Relaxed structures: Ca2SnO4

Shear strain was applied to Ca2SnO4 between [100] and [010]. The strain is the decrease of the right angle between them, in hundredths of a radian. Only the atoms relaxed in the strained cells.

Ca2SnO4 (Pbam), +1.2% shear strain between [100] and [010], relaxed in PBEsol (VASP):
{"group": "P2/m", "cell": {"a": 5.739, "b": 3.27, "c": 9.679, "beta": 90.69}, "sites": [["Ca", "2n", 0.071, 0.5, 0.6821], ["Ca", "2n", 0.4288, 0.5, 0.1814], ["O", "2m", 0.1365, 0, 0.1949], ["O", "2m", 0.3639, 0, 0.694], ["O", "2n", 0.2291, 0.5, 0.9517], ["O", "2n", 0.2707, 0.5, 0.4513], ["Sn", "1a", 0, 0, 0], ["Sn", "1g", 0.5, 0, 0.5]]}

Ca2SnO4 (Pbam), +2.4% shear strain between [100] and [010], relaxed in PBEsol (VASP):
{"group": "P2/m", "cell": {"a": 5.74, "b": 3.27, "c": 9.679, "beta": 91.38}, "sites": [["Ca", "2n", 0.0708, 0.5, 0.6826], ["Ca", "2n", 0.4288, 0.5, 0.1811], ["O", "2m", 0.1369, 0, 0.1953], ["O", "2m", 0.3639, 0, 0.6936], ["O", "2n", 0.2289, 0.5, 0.9519], ["O", "2n", 0.2708, 0.5, 0.451], ["Sn", "1a", 0, 0, 0], ["Sn", "1g", 0.5, 0, 0.5]]}

Ca2SnO4 (Pbam), +3.6% shear strain between [100] and [010], relaxed in PBEsol (VASP):
{"group": "P2/m", "cell": {"a": 5.74, "b": 3.27, "c": 9.68, "beta": 92.06}, "sites": [["Ca", "2n", 0.0706, 0.5, 0.6832], ["Ca", "2n", 0.4288, 0.5, 0.1809], ["O", "2m", 0.1374, 0, 0.1957], ["O", "2m", 0.3638, 0, 0.6931], ["O", "2n", 0.2287, 0.5, 0.952], ["O", "2n", 0.2709, 0.5, 0.4506], ["Sn", "1a", 0, 0, 0], ["Sn", "1g", 0.5, 0, 0.5]]}
